Crystal record: Co4AgPd3 (R-3m)

This crystal was built from CoAg (R-3m; itself made from Ag by substitution) by replacing 75% of the Ag by Pd in an ordered pattern.

VASP relaxed the cell in PBEsol, with PBE PAW potentials (Co, Pd, Ag), a 450 eV cutoff, Gaussian smearing of 0.1 eV. A copy was also relaxed with the machine-learned potential MACE-MPA-0.

Computing times, on virtual CPUs of a shared server
Method | k-points | One run
PBEsol (VASP) | 8×8×8 | 3 min on 2 CPUs
MACE-MPA-0 | n/a | under 1 s on 1 CPU
One run is the wall time to compute the 8-atom cell from scratch, at fixed geometry with those k-points, plus any analysis of its bands, orbitals and charges, which differs between methods.

The density of states is a broadened average over interpolated bands, and can be 20% or more from the value at the Fermi level itself. Bulk Co4AgPd3 was computed with parallel spins. At its relaxed geometry under PBEsol, the lower of two antiparallel starts ends about 75 meV per magnetic atom higher, and no other order was tried.

data_Co4AgPd3
_symmetry_space_group_name_H-M 'R-3m'
_symmetry_Int_Tables_number 166
_cell_length_a 5.295
_cell_length_b 5.295
_cell_length_c 12.791
_cell_angle_alpha 90
_cell_angle_beta 90
_cell_angle_gamma 120
loop_
_atom_site_label
_atom_site_fract_x
_atom_site_fract_y
_atom_site_fract_z
Co1 0 0.5 0
Co2 0 0 0
Pd1 0 0.5 0.5
Ag1 0 0 0.5

Formation energy (eV/atom): PBEsol gives 0.210, MACE-MPA-0 gives 0.205
Spin moment per atom (μB): PBEsol gives 0.98
Volume per atom (Å³): PBEsol gives 12.94, MACE-MPA-0 gives 13.73
Bulk modulus (GPa): MACE-MPA-0 gives 163
Density of states within 0.4 eV of E_F (states/eV per atom): PBEsol gives 1.19

It has no band gap in PBEsol, and the states at the Fermi level are mainly Co d and Pd d.

At 0 K, MACE-MPA-0 finds it unstable, with imaginary vibration at the zone centre (down to 63i cm⁻¹). In PBEsol it is unstable against its elements.